Relaxed structures: Pt4S3Se5

In Pt4S3Se5, every Pt atom was replaced by Ti, Zr or Mo. Each began in the structure of Pt4S3Se5, and the atoms and the lattice relaxed within its symmetry.

Ti4S3Se5 (P3m1), relaxed in rev-vdW-DF2 (VASP):
{"group": "P3m1", "cell": {"a": 3.464, "c": 23.648}, "sites": [["S", "1a", 0, 0, 0.5657], ["S", "1a", 0, 0, 0.8131], ["S", "1b", "1/3", "2/3", 0.9328], ["Se", "1a", 0, 0, 0.058], ["Se", "1a", 0, 0, 0.3157], ["Se", "1b", "1/3", "2/3", 0.1826], ["Se", "1b", "1/3", "2/3", 0.4403], ["Se", "1b", "1/3", "2/3", 0.6879], ["Ti", "1c", "2/3", "1/3", 0.2492], ["Ti", "1c", "2/3", "1/3", 0.5087], ["Ti", "1c", "2/3", "1/3", 0.7563], ["Ti", "1c", "2/3", "1/3", 0.9897]]}

Zr4S3Se5 (P3m1), relaxed in rev-vdW-DF2 (VASP):
{"group": "P3m1", "cell": {"a": 3.723, "c": 24.094}, "sites": [["S", "1a", 0, 0, 0.5649], ["S", "1a", 0, 0, 0.813], ["S", "1b", "1/3", "2/3", 0.934], ["Se", "1a", 0, 0, 0.0601], ["Se", "1a", 0, 0, 0.3164], ["Se", "1b", "1/3", "2/3", 0.1824], ["Se", "1b", "1/3", "2/3", 0.4387], ["Se", "1b", "1/3", "2/3", 0.6869], ["Zr", "1c", "2/3", "1/3", 0.2494], ["Zr", "1c", "2/3", "1/3", 0.5069], ["Zr", "1c", "2/3", "1/3", 0.755], ["Zr", "1c", "2/3", "1/3", 0.992]]}

Zr4S3Se5 (P3m1), held on the lattice of Pt4S3Se5, relaxed in rev-vdW-DF2 (VASP):
{"group": "P3m1", "cell": {"a": 3.708, "c": 19.798}, "sites": [["S", "1a", 0, 0, 0.5736], ["S", "1a", 0, 0, 0.8207], ["S", "1b", "1/3", "2/3", 0.925], ["Se", "1a", 0, 0, 0.0662], ["Se", "1a", 0, 0, 0.3248], ["Se", "1b", "1/3", "2/3", 0.1738], ["Se", "1b", "1/3", "2/3", 0.4324], ["Se", "1b", "1/3", "2/3", 0.6794], ["Zr", "1c", "2/3", "1/3", 0.2492], ["Zr", "1c", "2/3", "1/3", 0.5096], ["Zr", "1c", "2/3", "1/3", 0.7564], ["Zr", "1c", "2/3", "1/3", 0.9889]]}
